Computed properties of Rb3TaS2Se2 (Fmm2)

The starting structure is a calculated one, made by putting other elements into a structure from the Materials Project or the Crystallography Open Database and relaxing it with the learned potential PET-OMat.

The geometry is from r2SCAN (VASP, 450 eV cutoff) under symmetry constraints. Single-point runs followed with the hybrid HSE06 (VASP). Values from PBEsol (GPAW) and the machine-learned potential MACE-MPA-0 follow a separate relaxation.

Computing times, on virtual CPUs of a shared Intel Xeon server
Method | k-points | One run
r2SCAN (VASP) | 4×4×4 | not given
r2SCAN (GPAW) | 4×4×4 | 3.9 min on 4 CPUs
PBEsol (GPAW) | 4×4×4 | 95 s on 2 CPUs
LAK (VASP) | 4×4×4 | not given
MS0 (VASP) | 4×4×4 | not given
HSE06 (VASP) | 3×3×3 | not given
DD-r2SCANH (VASP) | 3×3×3 | not given
MACE-MPA-0 | n/a | under 1 s on 1 CPU
One run is the wall time to compute the 8-atom cell from scratch, at fixed geometry with those k-points, plus any analysis of its bands, orbitals and charges, which differs between methods. One run of DD-r2SCANH (VASP) leaves out the run for its permittivity.

The formation energy's elemental references include the S8 molecule.

data_Rb3TaS2Se2
_symmetry_space_group_name_H-M 'Fmm2'
_symmetry_Int_Tables_number 42
_cell_length_a 10.406
_cell_length_b 12.672
_cell_length_c 8.457
_cell_angle_alpha 90
_cell_angle_beta 90
_cell_angle_gamma 90
loop_
_atom_site_label
_atom_site_fract_x
_atom_site_fract_y
_atom_site_fract_z
S1 0.3254 0 0.1671
Se1 0 0.1618 0.3532
Rb1 0 0 0.0031
Rb2 0.25 0.25 0.1067
Ta1 0 0 0.5085

At 0 K, PBEsol finds no imaginary vibration at the zone centre, though MACE-MPA-0 finds a vibration that is very soft or unstable.

Property | r2SCAN | HSE06 | PBEsol | MACE-MPA-0
Band gap (eV) | 2.74 | 3.28 | 2.33 | n/a
Formation energy (eV/atom) | −1.413 | n/a | −1.169 | −1.212
Volume per atom (Å³) | 34.85 | n/a | 33.41 | 35.71
Bulk modulus (GPa) | 16 | n/a | 17 | 15
Harmonic-mean electron mass (m_e) | 1.061 | n/a | 1.029 | n/a
Harmonic-mean hole mass (m_e) | 1.42 | n/a | 1.28 | n/a

In r2SCAN the gap is direct; the valence edge is mainly Se p and S p; the conduction edge is mainly Ta d. The hybrid DD-r2SCANH in the program VASP disagrees on the band gap, giving 4.29 eV.